Relaxed structures: MgCd2O3

One point defect at a time was put into MgCd2O3: O vacancy (next to 3 Cd and 3 Mg); Mg vacancy; Cd vacancy. The perfect cell has 24 atoms. Its lattice was held, and the atoms relaxed.

A neutral O vacancy (next to 3 Cd and 3 Mg) in MgCd2O3 (P-3m1), 24-atom cell, relaxed in PBE (VASP):
{"group": "P3m1", "cell": {"a": 6.485, "c": 8.112}, "sites": [["Cd", "1a", 0, 0, 0.6808], ["Cd", "1b", "1/3", "2/3", 0.33], ["Cd", "3d", 0.3098, 0.1549, 0.3151], ["Cd", "3d", 0.5047, 0.0094, 0.6727], ["Mg", "1c", "2/3", "1/3", 0.0077], ["Mg", "3d", 0.1783, 0.3567, 0.9911], ["O", "1b", "1/3", "2/3", 0.8546], ["O", "1c", "2/3", "1/3", 0.4812], ["O", "3d", 0.0057, 0.5028, 0.1396], ["O", "3d", 0.1685, 0.3371, 0.5121], ["O", "3d", 0.3272, 0.1636, 0.8711]]}

A neutral Mg vacancy in MgCd2O3 (P-3m1), 24-atom cell, spin-polarized, relaxed in PBE (VASP):
{"group": "P-3m1", "cell": {"a": 6.485, "c": 8.112}, "sites": [["Cd", "2d", "1/3", "2/3", 0.6647], ["Cd", "6i", 0.1629, 0.3258, 0.3137], ["Mg", "3e", 0, 0.5, 0], ["O", "1b", 0, 0, 0.5], ["O", "2d", "1/3", "2/3", 0.1419], ["O", "3f", 0, 0.5, 0.5], ["O", "6i", 0.1812, 0.3624, 0.8481]]}

A neutral Cd vacancy in MgCd2O3 (P-3m1), 24-atom cell, spin-polarized, relaxed in PBE (VASP):
{"group": "P3m1", "cell": {"a": 6.485, "c": 8.112}, "sites": [["Cd", "1c", "2/3", "1/3", 0.3147], ["Cd", "3d", 0.1691, 0.3383, 0.3291], ["Cd", "3d", 0.3311, 0.1656, 0.6802], ["Mg", "1a", 0, 0, 0.0005], ["Mg", "3d", 0.0117, 0.5058, 0.9893], ["O", "1a", 0, 0, 0.5015], ["O", "1b", "1/3", "2/3", 0.1402], ["O", "1c", "2/3", "1/3", 0.8594], ["O", "3d", 0.1591, 0.3182, 0.8687], ["O", "3d", 0.3353, 0.1676, 0.1445], ["O", "3d", 0.5098, 0.0197, 0.4903]]}
